Relaxed structures: MgZnGe2O6

In MgZnGe2O6, one Mg atom in 4 was replaced by Ag or In. All runs used one cell of 40 atoms, in which the atoms and the lattice relaxed.

Ag substituting for Mg in MgZnGe2O6 (R3), 1 in 4, spin-polarized, relaxed in PBE (VASP):
{"group": "R3", "cell": {"a": 10.103, "c": 14.186}, "sites": [["Ag", "3a", 0, 0, 0.6375], ["Ge", "3a", 0, 0, 0.1561], ["Ge", "3a", 0, 0, 0.8486], ["Ge", "9b", 0.0032, 0.501, 0.8435], ["Ge", "9b", 0.1666, 0.8327, 0.4897], ["Mg", "9b", 0.167, 0.8327, 0.9728], ["O", "9b", 0.0063, 0.3194, 0.5751], ["O", "9b", 0.0077, 0.8085, 0.5732], ["O", "9b", 0.0097, 0.8529, 0.2395], ["O", "9b", 0.0232, 0.6739, 0.0859], ["O", "9b", 0.0246, 0.175, 0.0873], ["O", "9b", 0.1519, 0.4769, 0.089], ["O", "9b", 0.1601, 0.0106, 0.7614], ["O", "9b", 0.1739, 0.155, 0.9095], ["Zn", "3a", 0, 0, 0.3703], ["Zn", "9b", 0.1667, 0.8321, 0.7021]]}

In substituting for Mg in MgZnGe2O6 (R3), 1 in 4, relaxed in PBE (VASP):
{"group": "R3", "cell": {"a": 10.16, "c": 14.208}, "sites": [["Ge", "3a", 0, 0, 0.1569], ["Ge", "3a", 0, 0, 0.852], ["Ge", "9b", 0.0034, 0.5011, 0.8432], ["Ge", "9b", 0.1657, 0.3339, 0.489], ["In", "3a", 0, 0, 0.6395], ["Mg", "9b", 0.1673, 0.3355, 0.9727], ["O", "9b", 0.0066, 0.3208, 0.5736], ["O", "9b", 0.0068, 0.8149, 0.5739], ["O", "9b", 0.0096, 0.8523, 0.2396], ["O", "9b", 0.024, 0.6737, 0.0874], ["O", "9b", 0.0266, 0.1746, 0.0868], ["O", "9b", 0.1519, 0.4765, 0.0882], ["O", "9b", 0.1575, 0.0102, 0.7577], ["O", "9b", 0.1761, 0.1558, 0.9093], ["Zn", "3a", 0, 0, 0.3697], ["Zn", "9b", 0.1689, 0.828, 0.7058]]}
